Relaxed structures: Nb3Zn

One point defect at a time was put into Nb3Zn: Zn vacancy; Zn-on-Nb antisite. The perfect cell has 32 atoms. Its lattice was held, and the atoms relaxed.

A neutral Zn vacancy in Nb3Zn (Pm-3n), 32-atom cell, relaxed in r2SCAN:
{"group": "Im-3", "cell": {"a": 10.299}, "sites": [["Nb", "24g", 0, 0.1235, 0.2507], ["Nb", "24g", 0, 0.3737, 0.2513], ["Zn", "6b", 0, 0, 0.5], ["Zn", "8c", 0.25, 0.25, 0.25]]}

A neutral Zn vacancy in Nb3Zn (Pm-3n), 32-atom cell, relaxed in PBEsol:
{"group": "Im-3", "cell": {"a": 10.213}, "sites": [["Nb", "24g", 0, 0.1237, 0.2495], ["Nb", "24g", 0, 0.3739, 0.2517], ["Zn", "6b", 0, 0, 0.5], ["Zn", "8c", 0.25, 0.25, 0.25]]}

A neutral Zn-on-Nb antisite in Nb3Zn (Pm-3n), 32-atom cell, relaxed in r2SCAN:
{"group": "I-4m2", "cell": {"a": 10.299, "c": 10.299}, "sites": [["Nb", "2b", 0, 0, 0.5], ["Nb", "2c", 0, 0.5, 0.25], ["Nb", "2d", 0, 0.5, 0.75], ["Nb", "4e", 0, 0, 0.2582], ["Nb", "4f", 0, 0.5, 0.5058], ["Nb", "16j", 0.1221, 0.2495, 0.1261], ["Nb", "16j", 0.1279, 0.2496, 0.6258], ["Zn", "2a", 0, 0, 0], ["Zn", "8i", 0, 0.2477, 0.8732], ["Zn", "8i", 0, 0.2524, 0.3767]]}

A neutral Zn-on-Nb antisite in Nb3Zn (Pm-3n), 32-atom cell, relaxed in PBEsol:
{"group": "I-4m2", "cell": {"a": 10.213, "c": 10.213}, "sites": [["Nb", "2b", 0, 0, 0.5], ["Nb", "2c", 0, 0.5, 0.25], ["Nb", "2d", 0, 0.5, 0.75], ["Nb", "4e", 0, 0, 0.2572], ["Nb", "4f", 0, 0.5, 0.504], ["Nb", "16j", 0.1228, 0.2495, 0.1262], ["Nb", "16j", 0.1271, 0.2495, 0.6254], ["Zn", "2a", 0, 0, 0], ["Zn", "8i", 0, 0.2482, 0.8738], ["Zn", "8i", 0, 0.2521, 0.3762]]}
